Crystal record: Li5GdO4 (Pmmn)

The starting structure is that of Na5InO4 (Pmmn), with In replaced by Gd, and Na replaced by Li.

VASP relaxed the atoms and the lattice in PBE+U, with PBE PAW potentials (Li_sv, O, Gd), a 520 eV cutoff, Gaussian smearing of 0.05 eV, U = 6 eV on Gd f and 4×3×5 k-points along the computed cell's own vectors. The spins are collinear and spin–orbit coupling is left out, so no moment has an orbital part. An atom's moment is the part within a sphere round it, so the atoms' moments needn't add up to the cell's. In a test, a search of spin orders like the one below ended with antiparallel spins for three in four known antiferromagnets, and with parallel ones for seven in eight ferromagnets.

Computing times, on virtual CPUs of a shared server
Method | k-points | Work | Runs | Total CPU time
PBE+U (VASP) | 4×3×5 | 1 cell of 20 atoms, relaxed | 7 | 1.8 h
A total includes any relaxation, mostly from another method's geometry, and further runs for band edges, spin states, other properties or references, whose cells and meshes can differ.

A machine-learned potential finds that the relaxed structure, once disturbed, distorts and gains about 27 meV per atom or more. The atoms moved far, or the cell changed much in shape, as it relaxed. So its bonds may not be those of the starting structure. The PBE+U formation energy is against the pure elements, each relaxed by the same method. It includes the fitted corrections of Wang et al. (2021) that the Materials Project uses: −0.687 eV for each O. In a test on known compounds, such values lay typically 0.05 eV per atom from measured enthalpies, and over 0.18 in one case of ten. It doesn't show whether the crystal is stable against other compounds.

Property | Method and value
Net spin moment of the 20-atom cell | PBE+U gives 14.00 μB
Formation energy | PBE+U gives −2.384 eV/atom
Volume | PBE+U gives 12.42 Å³ per atom

In PBE+U the state given has parallel spins, and a gap at the computed k-points. Its spins started with sizes of 7 μB on Gd. The crystal was first relaxed from a start with parallel spins, and one other pattern of signs was then tried at that geometry. The first state is the one given. The other had antiparallel spins that cancel, and lay within 1 meV per atom of Gd of it, above or below. So small a difference leaves the true order open. The relaxation kept the symmetry of the atoms and their starting spins. Any distortions of under 0.02 Å were then averaged out.

The crystal is orthorhombic (Pmmn). Its 20-atom cell in POSCAR format:
Li5GdO4
1.0
6.4681 0 0
0 8.0996 0
0 0 4.7399
Li O Gd
10 8 2
Direct
0.7593 0.6734 0.2177
0.2593 0.8266 0.7823
0 0.5 0.6796
0.5 0 0.3204
0.2407 0.6734 0.2177
0.7593 0.3266 0.2177
0.7407 0.8266 0.7823
0.2593 0.1734 0.7823
0.7407 0.1734 0.7823
0.2407 0.3266 0.2177
0 0.2379 0.006
0 0.7621 0.006
0.742 0 0.5233
0.258 0 0.5233
0.242 0.5 0.4767
0.758 0.5 0.4767
0.5 0.2621 0.994
0.5 0.7379 0.994
0 0 0.2456
0.5 0.5 0.7544

Spin moments in μB, in the same order of atoms:
PBE+U: 0.00 0.00 0.00 0.00 0.00 0.00 0.00 0.00 0.00 0.00 −0.02 −0.02 −0.02 −0.02 −0.02 −0.02 −0.02 −0.02 6.85 6.85